Magnetic moments of Mg13Ni12Al4 (I-43m)

The starting structure is that of Mg13Al16 (I-43m), with the Al on one of its sites replaced by Ni.

VASP relaxed the atoms and the lattice in PBE, with PBE PAW potentials (Mg, Al, Ni_pv), a 520 eV cutoff, Gaussian smearing of 0.1 eV and 4×4×4 k-points along the computed cell's own vectors. The spins are collinear and spin–orbit coupling is left out, so no moment has an orbital part. An atom's moment is the part within a sphere round it, so the atoms' moments needn't add up to the cell's.

Computing times, on virtual CPUs of a shared server
Method | k-points | Work | Runs | Total CPU time
PBE (VASP) | 4×4×4 | 1 cell of 29 atoms, relaxed | 4 | 5.1 h
A total includes any relaxation, mostly from another method's geometry, and further runs for band edges, spin states, other properties or references, whose cells and meshes can differ.

The PBE formation energy is against the pure elements, each relaxed by the same method, and has no fitted corrections. In a test on known compounds, such values lay typically 0.05 eV per atom from measured enthalpies, and over 0.18 in one case of ten. It doesn't show whether the crystal is stable against other compounds.

The crystal is cubic (I-43m). Its 29-atom cell in extended XYZ format, in Å:
29
Lattice="-4.7764 4.7764 4.7764 4.7764 -4.7764 4.7764 4.7764 4.7764 -4.7764" pbc="T T T"
Mg 1.369 -1.369 5.261
Mg -0.484 3.407 3.407
Mg 1.369 5.261 -1.369
Mg -1.369 1.369 5.261
Mg 5.261 1.369 -1.369
Mg 3.407 -0.484 3.407
Mg 3.407 3.407 -0.484
Mg 5.261 -1.369 1.369
Mg -1.369 5.261 1.369
Mg 1.369 1.369 4.292
Mg 4.292 1.369 1.369
Mg 1.369 4.292 1.369
Mg 0 0 0
Al -3.255 3.255 3.255
Al 3.255 -3.255 3.255
Al 3.255 3.255 -3.255
Al 1.522 1.522 1.522
Ni -0.838 0.838 2.586
Ni 6.966 0.838 0.838
Ni -0.838 2.586 0.838
Ni 0.838 -0.838 2.586
Ni 2.586 -0.838 0.838
Ni 0.838 6.966 0.838
Ni 0.838 0.838 6.966
Ni 2.586 0.838 -0.838
Ni 0.838 2.586 -0.838
Ni 3.938 3.938 2.19
Ni 2.19 3.938 3.938
Ni 3.938 2.19 3.938

Spin moments in μB, in the same order of atoms:
PBE: 0.00 0.00 0.00 0.00 0.00 0.00 0.00 0.00 0.00 0.00 0.00 0.00 0.00 0.00 0.00 0.00 0.00 0.00 0.00 0.00 0.00 0.00 0.00 0.00 0.00 0.00 0.00 0.00 0.00

Net spin moment of the 29-atom cell: PBE gives 0.02 μB
Formation energy: PBE gives −0.108 eV/atom
Volume: PBE gives 15.03 Å³ per atom

In PBE the state given has no atom with a moment of 0.1 μB or more, and no gap or one of under 0.1 eV. Its spins started with sizes of 1.5 μB on Ni. The crystal was first relaxed from a start with parallel spins, and two other patterns of signs were then tried at that geometry. Both ended with much the same moments as the first. An order that wasn't tried may lie lower. The relaxation kept the symmetry of the atoms and their starting spins. Any distortions of under 0.02 Å were then averaged out.